Relaxed structures: WRu3Al2

Films of WRu3Al2 were cut with (110) or (101) faces. Each has the bulk's composition, and bare surfaces. Indices refer to the conventional cell of the ordered crystal (P4/mmm). On the cubic axes of the simpler crystal in which Al and W aren't told apart, (110) is of the type {110} and (101) is of the type {310}. The in-plane lattice was held at the bulk's, and all atoms relaxed.

WRu3Al2 (P4/mmm), relaxed in r2SCAN:
{"group": "P4/mmm", "cell": {"a": 3.019, "c": 9.098}, "sites": [["Al", "2g", 0, 0, 0.3454], ["Ru", "1d", 0.5, 0.5, 0.5], ["Ru", "2h", 0.5, 0.5, 0.1701], ["W", "1a", 0, 0, 0]]}

The (110) surface of WRu3Al2 (P4/mmm), 8.5 Å film, relaxed in r2SCAN:
24
Lattice="9.0993 0 0 0 4.2693 0 0 0 19.3657" pbc="T T F"
W 0 2.135 6.428
Al 3.066 2.135 6.446
Al 6.034 2.135 6.446
Ru 4.55 0 6.496
Ru 1.513 0 6.581
Ru 7.586 0 6.581
W 0 0 8.542
Al 3.144 0 8.604
Al 5.955 0 8.604
Ru 1.5 2.135 8.625
Ru 4.55 2.135 8.625
Ru 7.599 2.135 8.625
Ru 1.5 0 10.741
Ru 4.55 0 10.741
Ru 7.599 0 10.741
W 0 2.135 10.823
Al 3.144 2.135 10.762
Al 5.955 2.135 10.762
Ru 1.513 2.135 12.785
Ru 7.586 2.135 12.785
W 0 0 12.937
Al 3.066 0 12.92
Al 6.034 0 12.92
Ru 4.55 2.135 12.87

The (101) surface of WRu3Al2 (P4/mmm), 11.4 Å film, relaxed in r2SCAN:
24
Lattice="9.587 0 0 0 3.0189 0 0 0 23.514" pbc="T T F"
Al 5.61 0 6.663
Ru 0.984 1.509 6.737
W 8.794 0 7.391
Ru 3.833 1.509 7.437
Ru 6.78 1.509 8.36
Al 2.075 0 8.507
Al 4.754 0 9.3
Ru 0.042 1.509 9.374
W 7.704 0 10.337
Ru 2.947 1.509 10.343
Al 1.109 0 11.292
Ru 5.753 1.509 11.261
Al 3.788 0 12.222
Ru 8.731 1.509 12.253
W 6.78 0 13.177
Ru 1.95 1.509 13.171
Ru 4.855 1.509 14.14
Al 0.143 0 14.214
Al 2.822 0 15.007
Ru 7.704 1.509 15.154
W 5.69 0 16.123
Ru 1.064 1.509 16.077
Ru 3.913 1.509 16.777
Al 8.874 0 16.851
